Mn3CoTi2O8 (I212121)

The starting structure is that of Mn2GeO4 (Imma), with the Mn on one of its sites replaced by Co, and Ge replaced by Ti.

VASP relaxed the atoms and the lattice in PBE+U, with PBE PAW potentials (O, Ti_pv, Mn_pv, Co), a 520 eV cutoff, Gaussian smearing of 0.05 eV, U = 3.9 eV on Mn d, U = 3.32 eV on Co d and 4×4×4 k-points along the computed cell's own vectors. r2SCAN was run once at that geometry, with no U, from the same starting spins. The spins are collinear and spin–orbit coupling is left out, so no moment has an orbital part. An atom's moment is the part within a sphere round it, so the atoms' moments needn't add up to the cell's. In a test, such moments on V to Ni lay typically 0.2 to 0.4 μB from measured ordered moments. In a test, a search of spin orders like the one below ended with antiparallel spins for three in four known antiferromagnets, and with parallel ones for seven in eight ferromagnets.

Computing times, on virtual CPUs of a shared Intel Xeon server
Method | k-points | Work | Runs | Total CPU time
PBE+U (VASP) | 4×4×4 | 1 cell of 28 atoms, relaxed | 6 | 13 h
r2SCAN (VASP) | 4×4×4 | 1 cell of 28 atoms, fixed geometry | 1 | 2.3 h
A total includes any relaxation, mostly from another method's geometry, and further runs for band edges, spin states, other properties or references, whose cells and meshes can differ.

The relaxed crystal lies within 0.1 Å of the higher symmetry Imma. In a test of crystals so near a higher symmetry, about one in twenty had stopped over 1 meV per atom short of its minimum. The PBE+U formation energy is against the pure elements, each relaxed by the same method but with no U on Mn or Co. It includes the fitted corrections of Wang et al. (2021) that the Materials Project uses: −0.687 eV for each O, −1.668 eV for each Mn and −1.638 eV for each Co. In a test on known compounds, such values lay typically 0.05 eV per atom from measured enthalpies, and over 0.18 in one case of ten. It doesn't show whether the crystal is stable against other compounds.

The crystal is orthorhombic, I212121 (No. 24), with a = 6.099 Å, b = 8.744 Å, c = 12.515 Å. These and the sites are of the conventional cell, and the computed one has 28 atoms.

Element | Site | Position | Spin moment in PBE+U (μB) | Spin moment in r2SCAN (μB)
O | 8d | 0.0007, 0.0073, 0.3747 | 0.00 | 0.01
O | 8d | 0.0031, 0.0070, 0.6248 | −0.02 | −0.03
O | 8d | 0.2493, 0.2468, 1/4 | 0.01 | 0.02
O | 4b | 1/4, 0.2885, 0 | −0.05 | −0.07
O | 4b | 1/4, 0.7612, 0 | −0.02 | −0.03
Ti | 8d | 0.2489, 0.1255, 0.3701 | 0.03 | 0.04
Mn | 4a | 0.7473, 0, 1/4 | 4.59 | 4.49
Mn | 4c | 0, 1/4, 0.1190 | 4.59 | 4.49
Mn | 4c | 0, 1/4, 0.8790 | −4.59 | −4.49
Co | 4b | 1/4, 0.5225, 0 | −2.71 | −2.66

Net spin moment of the 28-atom cell: PBE+U gives 4.00 μB, r2SCAN gives 4.00 μB
Formation energy: PBE+U gives −2.552 eV/atom
Volume: PBE+U gives 11.92 Å³ per atom

In PBE+U the state given has antiparallel spins that don't cancel, and a gap at the computed k-points. Its spins started with sizes of 5 μB on Mn and 4 μB on Co. The crystal was first relaxed from a start with parallel spins, and two other patterns of signs were then tried at that geometry. The lower lay 30 meV per atom of Co or Mn below the first state, so it was relaxed in its turn and is the one given. The first had parallel spins, with a net moment of 36.00 μB for this cell. An order that wasn't tried may lie lower. The relaxation kept the symmetry of the atoms and their starting spins. Any distortions of under 0.02 Å were then averaged out. The crystal started in the space group Imma and ended in I212121. That change may belong to this one state at 0 K, and need not be seen in a sample.